Relaxed structures: Ru2Rh

In Ru2Rh, every Rh atom was replaced by Cu, Ag, Ir or Pt. Each began in the structure of Ru2Rh, and the atoms and the lattice relaxed within its symmetry.

Ru2Rh (P-6m2), relaxed in r2SCAN (our DFT code):
{"group": "P-6m2", "cell": {"a": 2.702, "c": 12.871}, "sites": [["Rh", "2g", 0, 0, 0.3332], ["Ru", "1a", 0, 0, 0], ["Ru", "1d", "1/3", "2/3", 0.5], ["Ru", "2h", "1/3", "2/3", 0.1634]]}

Ru2Rh (P-6m2), relaxed in PBEsol (our DFT code):
{"group": "P-6m2", "cell": {"a": 2.689, "c": 12.818}, "sites": [["Rh", "2g", 0, 0, 0.3332], ["Ru", "1a", 0, 0, 0], ["Ru", "1d", "1/3", "2/3", 0.5], ["Ru", "2h", "1/3", "2/3", 0.1637]]}

Ru2Rh (P-6m2), relaxed in vdW-DF3-opt1 (Quantum ESPRESSO):
{"group": "P-6m2", "cell": {"a": 2.7, "c": 12.869}, "sites": [["Rh", "2g", 0, 0, 0.3332], ["Ru", "1a", 0, 0, 0], ["Ru", "1d", "1/3", "2/3", 0.5], ["Ru", "2h", "1/3", "2/3", 0.1637]]}

Ru2Rh (P-6m2), relaxed in HSE06 (our DFT code):
{"group": "P-6m2", "cell": {"a": 2.683, "c": 12.781}, "sites": [["Rh", "2g", 0, 0, 0.3334], ["Ru", "1a", 0, 0, 0], ["Ru", "1d", "1/3", "2/3", 0.5], ["Ru", "2h", "1/3", "2/3", 0.1627]]}

Ru2Rh (P-6m2), relaxed in HSEsol (our DFT code):
{"group": "P-6m2", "cell": {"a": 2.665, "c": 12.698}, "sites": [["Rh", "2g", 0, 0, 0.3334], ["Ru", "1a", 0, 0, 0], ["Ru", "1d", "1/3", "2/3", 0.5], ["Ru", "2h", "1/3", "2/3", 0.1629]]}

Ru2Cu (P-6m2), spin-polarized, relaxed in r2SCAN (our DFT code):
{"group": "P-6m2", "cell": {"a": 2.671, "c": 12.777}, "sites": [["Cu", "2g", 0, 0, 0.3327], ["Ru", "1a", 0, 0, 0], ["Ru", "1d", "1/3", "2/3", 0.5], ["Ru", "2h", "1/3", "2/3", 0.1631]]}

Ru2Cu (P-6m2), spin-polarized, relaxed in PBEsol (our DFT code):
{"group": "P-6m2", "cell": {"a": 2.656, "c": 12.704}, "sites": [["Cu", "2g", 0, 0, 0.3335], ["Ru", "1a", 0, 0, 0], ["Ru", "1d", "1/3", "2/3", 0.5], ["Ru", "2h", "1/3", "2/3", 0.1636]]}

Ru2Ag (P-6m2), spin-polarized, relaxed in r2SCAN (our DFT code):
{"group": "P-6m2", "cell": {"a": 2.726, "c": 13.783}, "sites": [["Ag", "2g", 0, 0, 0.3258], ["Ru", "1a", 0, 0, 0], ["Ru", "1d", "1/3", "2/3", 0.5], ["Ru", "2h", "1/3", "2/3", 0.1487]]}

Ru2Ag (P-6m2), spin-polarized, relaxed in PBEsol (our DFT code):
{"group": "P-6m2", "cell": {"a": 2.708, "c": 13.634}, "sites": [["Ag", "2g", 0, 0, 0.3265], ["Ru", "1a", 0, 0, 0], ["Ru", "1d", "1/3", "2/3", 0.5], ["Ru", "2h", "1/3", "2/3", 0.1502]]}

Ru2Ir (P-6m2), relaxed in r2SCAN (our DFT code):
{"group": "P-6m2", "cell": {"a": 2.713, "c": 12.921}, "sites": [["Ir", "2g", 0, 0, 0.3324], ["Ru", "1a", 0, 0, 0], ["Ru", "1d", "1/3", "2/3", 0.5], ["Ru", "2h", "1/3", "2/3", 0.1631]]}

Ru2Pt (P-6m2), relaxed in r2SCAN (our DFT code):
{"group": "P-6m2", "cell": {"a": 2.725, "c": 13.168}, "sites": [["Pt", "2g", 0, 0, 0.3311], ["Ru", "1a", 0, 0, 0], ["Ru", "1d", "1/3", "2/3", 0.5], ["Ru", "2h", "1/3", "2/3", 0.1571]]}

Ru2Pt (P-6m2), relaxed in PBEsol (our DFT code):
{"group": "P-6m2", "cell": {"a": 2.713, "c": 13.101}, "sites": [["Pt", "2g", 0, 0, 0.3311], ["Ru", "1a", 0, 0, 0], ["Ru", "1d", "1/3", "2/3", 0.5], ["Ru", "2h", "1/3", "2/3", 0.1576]]}

Ru2Pt (P-6m2), relaxed in vdW-DF3-opt1 (Quantum ESPRESSO):
{"group": "P-6m2", "cell": {"a": 2.724, "c": 13.149}, "sites": [["Pt", "2g", 0, 0, 0.3311], ["Ru", "1a", 0, 0, 0], ["Ru", "1d", "1/3", "2/3", 0.5], ["Ru", "2h", "1/3", "2/3", 0.1577]]}

Ru2Pt (P-6m2), relaxed in HSE06 (our DFT code):
{"group": "P-6m2", "cell": {"a": 2.707, "c": 13.109}, "sites": [["Pt", "2g", 0, 0, 0.3313], ["Ru", "1a", 0, 0, 0], ["Ru", "1d", "1/3", "2/3", 0.5], ["Ru", "2h", "1/3", "2/3", 0.1559]]}

Ru2Pt (P-6m2), relaxed in HSEsol (our DFT code):
{"group": "P-6m2", "cell": {"a": 2.69, "c": 13.02}, "sites": [["Pt", "2g", 0, 0, 0.3314], ["Ru", "1a", 0, 0, 0], ["Ru", "1d", "1/3", "2/3", 0.5], ["Ru", "2h", "1/3", "2/3", 0.1562]]}

Ru2Cu (P-6m2), held on the lattice of Ru2Rh, spin-polarized, relaxed in r2SCAN (our DFT code):
{"group": "P-6m2", "cell": {"a": 2.702, "c": 12.871}, "sites": [["Cu", "2g", 0, 0, 0.3323], ["Ru", "1a", 0, 0, 0], ["Ru", "1d", "1/3", "2/3", 0.5], ["Ru", "2h", "1/3", "2/3", 0.162]]}

Ru2Cu (P-6m2), held on the lattice of Ru2Rh, spin-polarized, relaxed in PBEsol (our DFT code):
{"group": "P-6m2", "cell": {"a": 2.689, "c": 12.818}, "sites": [["Cu", "2g", 0, 0, 0.3332], ["Ru", "1a", 0, 0, 0], ["Ru", "1d", "1/3", "2/3", 0.5], ["Ru", "2h", "1/3", "2/3", 0.1625]]}
